Relaxed structures: GaSe

Shear strain was applied to GaSe between [1-100] and [0001]. The strain is the decrease of the right angle between them, in hundredths of a radian. Only the atoms relaxed in the strained cells.

GaSe (P63/mmc), +1.12% shear strain between [1-100] and [0001], relaxed in PBE+D3(BJ) (VASP):
{"group": "C2/m", "cell": {"a": 6.529, "b": 3.77, "c": 15.94, "beta": 90.64}, "sites": [["Ga", "4i", 0.1651, 0.5, 0.1734], ["Ga", "4i", 0.1677, 0.5, 0.3266], ["Se", "4i", 0.1637, 0.5, 0.5993], ["Se", "4i", 0.1701, 0.5, 0.9007]]}

GaSe (P63/mmc), +1.12% shear strain between [1-100] and [0001], relaxed in LDA (GPAW):
{"group": "C2/m", "cell": {"a": 6.446, "b": 3.722, "c": 15.734, "beta": 90.64}, "sites": [["Ga", "4i", 0.1649, 0.5, 0.1733], ["Ga", "4i", 0.1678, 0.5, 0.3267], ["Se", "4i", 0.1636, 0.5, 0.5988], ["Se", "4i", 0.1704, 0.5, 0.9012]]}

GaSe (P63/mmc), +2.25% shear strain between [1-100] and [0001], relaxed in PBE+D3(BJ) (VASP):
{"group": "C2/m", "cell": {"a": 6.53, "b": 3.77, "c": 15.941, "beta": 91.29}, "sites": [["Ga", "4i", 0.163, 0.5, 0.1733], ["Ga", "4i", 0.1687, 0.5, 0.3266], ["Se", "4i", 0.1608, 0.5, 0.5993], ["Se", "4i", 0.1743, 0.5, 0.9008]]}

GaSe (P63/mmc), +2.25% shear strain between [1-100] and [0001], relaxed in LDA (GPAW):
{"group": "C2/m", "cell": {"a": 6.447, "b": 3.722, "c": 15.735, "beta": 91.29}, "sites": [["Ga", "4i", 0.1624, 0.5, 0.1733], ["Ga", "4i", 0.1683, 0.5, 0.3267], ["Se", "4i", 0.161, 0.5, 0.5988], ["Se", "4i", 0.175, 0.5, 0.9012]]}

GaSe (P63/mmc), +3.38% shear strain between [1-100] and [0001], relaxed in PBE+D3(BJ) (VASP):
{"group": "C2/m", "cell": {"a": 6.53, "b": 3.77, "c": 15.943, "beta": 91.94}, "sites": [["Ga", "4i", 0.1598, 0.5, 0.1733], ["Ga", "4i", 0.1687, 0.5, 0.3266], ["Se", "4i", 0.1588, 0.5, 0.5994], ["Se", "4i", 0.1796, 0.5, 0.9008]]}

GaSe (P63/mmc), +3.38% shear strain between [1-100] and [0001], relaxed in LDA (GPAW):
{"group": "C2/m", "cell": {"a": 6.447, "b": 3.722, "c": 15.736, "beta": 91.94}, "sites": [["Ga", "4i", 0.1579, 0.5, 0.1735], ["Ga", "4i", 0.1671, 0.5, 0.3268], ["Se", "4i", 0.1603, 0.5, 0.5987], ["Se", "4i", 0.1815, 0.5, 0.9011]]}
